Crystal record: NbV4Pt5 (P4/mmm)

The starting structure is a calculated one from the Alexandria database (agm006112123).

Method
We optimised the atoms and lattice with plane-wave r2SCAN in our DFT code, keeping the symmetry. We then ran the hybrid HSE06 (our DFT code) on the result. For comparison we relaxed it with PBEsol (our DFT code) and the machine-learned potential MACE-MPA-0.

Computing times, on virtual CPUs of a shared AMD EPYC server
Method | k-points | One run
r2SCAN (our DFT code) | 11×11×2 | 53 s on 1 CPU
r2SCAN (VASP) | 11×11×2 | not given
PBEsol (our DFT code) | 11×11×2 | 40 s on 1 CPU
r2SCAN+SOC (our DFT code) | 11×11×2 | 1.7 min on 2 CPUs
HSE06 (our DFT code) | 10×10×2 | 56 s on 6 CPUs
HISS (our DFT code) | 10×10×2 | 62 s on 6 CPUs
MACE-MPA-0 | n/a | under 1 s on 1 CPU
One run is the wall time to compute the 10-atom cell from scratch, at fixed geometry with those k-points, plus any analysis of its bands, orbitals and charges, which differs between methods.

HSE06 tends to make a metal's bands too wide and its moments too large, so a GGA is often nearer to measurement. The density of states is a broadened average over interpolated bands, and can be 20% or more from the value at the Fermi level itself.

Structure
The crystal is tetragonal (P4/mmm). Its primitive cell in POSCAR format:
NbV4Pt5
1.0
2.7075 0 0
0 2.7075 0
0 0 19.6896
V Nb Pt
4 1 5
Direct
0 0 0.2054
0 0 0.7946
0 0 0.4018
0 0 0.5982
0 0 0
0.5 0.5 0.5
0.5 0.5 0.1089
0.5 0.5 0.8911
0.5 0.5 0.304
0.5 0.5 0.696

Properties
Property | r2SCAN | HSE06 | PBEsol | MACE-MPA-0
Formation energy (eV/atom) | −0.618 | n/a | −0.587 | −0.567
Volume per atom (Å³) | 14.43 | n/a | 14.19 | 14.71
Bulk modulus (GPa) | n/a | n/a | 266 | 245
Density of states at E_F (states/eV per atom) | 0.62 | 0.45 | 0.68 | n/a
Shear modulus (GPa) | n/a | n/a | 149 | 122
Debye temperature from elasticity (K) | n/a | n/a | 433 | 395
Highest phonon at Γ (cm⁻¹) | n/a | n/a | 309 | 251

It has no band gap in r2SCAN, and the states at the Fermi level are mainly V d. It has none in HSE06 or HISS either.

Stability
At 0 K, PBEsol finds no imaginary vibration at the zone centre.